Relaxed structures: NbSb13Te21

A second Nb atom was put on Sb sites at different distances from the first, in Nb-doped Sb2Te3. All runs used one cell of 35 atoms, in which the atoms and the lattice relaxed.

NbSb13Te21 (R3), spin-polarized, relaxed in r2SCAN+rVV10:
{"group": "R3", "cell": {"a": 11.309, "c": 30.776}, "sites": [["Nb", "3a", 0, 0, 0.4645], ["Sb", "3a", 0, 0, 0.254], ["Sb", "9b", 0.0485, 0.2386, 0.1257], ["Sb", "9b", 0.0504, 0.2381, 0.9212], ["Sb", "9b", 0.1422, 0.7135, 0.459], ["Sb", "9b", 0.1446, 0.7166, 0.2541], ["Te", "3a", 0, 0, 0.0708], ["Te", "3a", 0, 0, 0.6432], ["Te", "3a", 0, 0, 0.8576], ["Te", "9b", 0.0452, 0.2261, 0.5202], ["Te", "9b", 0.0482, 0.2386, 0.7374], ["Te", "9b", 0.0491, 0.2385, 0.3097], ["Te", "9b", 0.141, 0.7121, 0.6424], ["Te", "9b", 0.1426, 0.7141, 0.8571], ["Te", "9b", 0.1555, 0.7109, 0.0765]]}

NbSb13Te21 (R3), spin-polarized, relaxed in rVV10:
{"group": "R3", "cell": {"a": 11.594, "c": 30.518}, "sites": [["Nb", "3a", 0, 0, 0.0343], ["Sb", "3a", 0, 0, 0.8268], ["Sb", "9b", 0.0476, 0.2385, 0.6955], ["Sb", "9b", 0.05, 0.2382, 0.4944], ["Sb", "9b", 0.143, 0.7144, 0.0288], ["Sb", "9b", 0.144, 0.7166, 0.8276], ["Te", "3a", 0, 0, 0.2176], ["Te", "3a", 0, 0, 0.4284], ["Te", "3a", 0, 0, 0.6395], ["Te", "9b", 0.0446, 0.2235, 0.091], ["Te", "9b", 0.0482, 0.2382, 0.8838], ["Te", "9b", 0.0491, 0.2387, 0.3061], ["Te", "9b", 0.1407, 0.7114, 0.2166], ["Te", "9b", 0.143, 0.7148, 0.4284], ["Te", "9b", 0.1581, 0.7104, 0.6457]]}

Nb2Sb12Te21 (P1), close pair, spin-polarized, relaxed in r2SCAN+rVV10:
35
Lattice="-2.007 -10.8818 -0.0424 10.6044 3.5174 -0.0727 -6.4882 1.3383 10.4116" pbc="T T T"
Te 0.079 -7.273 -0.021
Te 8.604 -0.207 0.012
Te -1.972 -10.618 0.127
Te 1.972 -3.809 0.14
Te 6.573 -3.704 0.083
Nb -1.809 -8.053 1.804
Nb -0.176 -5.227 1.799
Sb 8.578 2.403 1.919
Sb 4.326 -4.89 1.957
Sb 2.058 -1.299 1.965
Sb 2.238 -8.54 2.051
Sb 6.32 -1.232 2.074
Te -3.872 -9.46 3.443
Te -0.032 -2.744 3.433
Te 1.996 -6.031 3.486
Te 1.922 1.323 3.537
Te -2.097 -6.004 3.633
Te 4.215 -2.461 3.701
Te 6.381 1.227 3.717
Te -4.216 -7.193 6.638
Te 2.096 -3.625 6.567
Te 4.158 0.065 6.626
Te 0.011 -7.214 6.684
Te -2.114 -3.561 6.651
Te -4.316 0.05 6.706
Te -0.094 0 6.68
Sb -6.347 -8.415 8.288
Sb -4.178 -4.721 8.31
Sb 2.055 -1.199 8.292
Sb 0.011 -4.805 8.408
Sb -2.207 -1.113 8.41
Sb 4.113 2.39 8.429
Sb -0.141 2.463 8.441
Te -2.142 -5.97 10.313
Te -2.26 1.267 10.358

Nb2Sb12Te21 (P1), close pair, spin-polarized, relaxed in rVV10:
35
Lattice="-2.0472 -11.1319 -0.0474 10.8548 3.5912 -0.0758 -6.6494 1.3798 10.3505" pbc="T T T"
Te 0.065 -7.425 -0.013
Te 8.838 -0.224 0.03
Te 4.335 -0.083 -0.033
Te -2.008 -10.831 0.142
Te 6.745 -3.807 0.097
Te 2.001 -3.91 0.162
Nb -1.84 -8.227 1.845
Nb -0.178 -5.354 1.835
Sb 4.439 -5.002 1.988
Sb 2.101 -1.347 1.996
Sb 8.78 2.455 1.956
Sb 2.287 -8.735 2.093
Sb 6.466 -1.257 2.071
Te -3.945 -9.659 3.498
Te 2.024 -6.157 3.535
Te -0.038 -2.836 3.485
Te 1.939 1.364 3.589
Te -2.125 -6.145 3.682
Te 4.323 -2.512 3.746
Te 6.528 1.252 3.765
Te 2.147 -3.716 6.441
Te -4.31 -7.352 6.513
Te -2.156 -3.627 6.537
Te -0.114 0.006 6.538
Te 4.263 0.068 6.489
Te 6.432 3.658 6.507
Te 0.009 -7.386 6.562
Sb -6.51 -8.593 8.177
Sb -4.277 -4.828 8.197
Sb 2.096 -1.212 8.17
Sb 0.004 -4.928 8.316
Sb -2.254 -1.13 8.305
Sb -0.151 2.516 8.336
Sb 4.222 2.45 8.311
Te -2.197 -6.11 10.249

Nb2Sb12Te21 (R-3), far pair, spin-polarized, relaxed in r2SCAN+rVV10:
{"group": "R-3", "cell": {"a": 11.278, "c": 30.632}, "sites": [["Nb", "6c", 0, 0, 0.1065], ["Sb", "18f", 0.0485, 0.2375, 0.5652], ["Sb", "18f", 0.0507, 0.2388, 0.7693], ["Te", "3b", 0, 0, 0.5], ["Te", "6c", 0, 0, 0.2865], ["Te", "18f", 0.0449, 0.225, 0.1632], ["Te", "18f", 0.0459, 0.2237, 0.948], ["Te", "18f", 0.0463, 0.2382, 0.3805]]}

Nb2Sb12Te21 (R-3), far pair, spin-polarized, relaxed in rVV10:
{"group": "R-3", "cell": {"a": 11.554, "c": 30.411}, "sites": [["Nb", "6c", 0, 0, 0.1052], ["Sb", "18f", 0.0489, 0.2374, 0.5669], ["Sb", "18f", 0.0506, 0.2394, 0.7675], ["Te", "3b", 0, 0, 0.5], ["Te", "6c", 0, 0, 0.2891], ["Te", "18f", 0.0444, 0.2203, 0.9502], ["Te", "18f", 0.0447, 0.2227, 0.1629], ["Te", "18f", 0.0467, 0.2379, 0.3779]]}
